Sc3TiRu4 (Im-3m)

This crystal was modelled from ScRu (Pm-3m) by replacing 25% of the Sc by Ti in an ordered pattern.

Method
Structure relaxed by PBEsol in the program VASP. Relaxed separately: the machine-learned potential PET-OMAD-S.

Computing times, on virtual CPUs of a shared server
Method | k-points | One run
PBEsol (VASP) | 8×8×8 | 1.9 min on 1 CPU
PET-OMAD-S | n/a | under 1 s on 1 CPU
One run is the wall time to compute the 8-atom cell from scratch, at fixed geometry with those k-points, plus any analysis of its bands, orbitals and charges, which differs between methods.

The thermal expansion is from quasi-harmonic theory to first order, for the perfect crystal. Against 85 measured crystals, PBEsol's mean coefficient was typically 8% off in insulators and 12% in metals, mostly too low, and one time in ten a quarter off or more. The phonons were computed in supercells, with k-meshes of their own and a smearing of 0.3 eV. The learned potential's expansion is only a rough guide: typically 10% off PBEsol's, and at times a third or more. A metal's electrons add a small part, which the learned potential leaves out. The heat capacity is that of harmonic phonons and any free electrons at the static lattice, with the work of expansion. Against 97 measured crystals, PBEsol's heat capacity was typically 1.5% off, and one time in ten 5% or more.

Structure
data_Sc3TiRu4
_symmetry_space_group_name_H-M 'Im-3m'
_symmetry_Int_Tables_number 229
_cell_length_a 6.268
_cell_length_b 6.268
_cell_length_c 6.268
_cell_angle_alpha 90
_cell_angle_beta 90
_cell_angle_gamma 90
loop_
_atom_site_label
_atom_site_fract_x
_atom_site_fract_y
_atom_site_fract_z
Ti1 0 0 0
Sc1 0 0 0.5
Ru1 0.25 0.25 0.25

Properties
Property | PBEsol | PET-OMAD-S
Formation energy (eV/atom) | −0.545 | −0.563
Volume per atom (Å³) | 15.39 | 15.33
Mean linear thermal expansion coefficient at 300 K (10⁻⁶/K) | 8.56 | 9.07
Heat capacity at constant pressure at 300 K (J/(K·mol of atoms)) | 24.0 | 23.6

It has no band gap in PBEsol.

Stability
At 0 K, PBEsol finds no imaginary vibration at the zone centre. Its PBEsol energy of mixing from ScRu and TiRu in the Pm-3m structure is +7 meV/atom.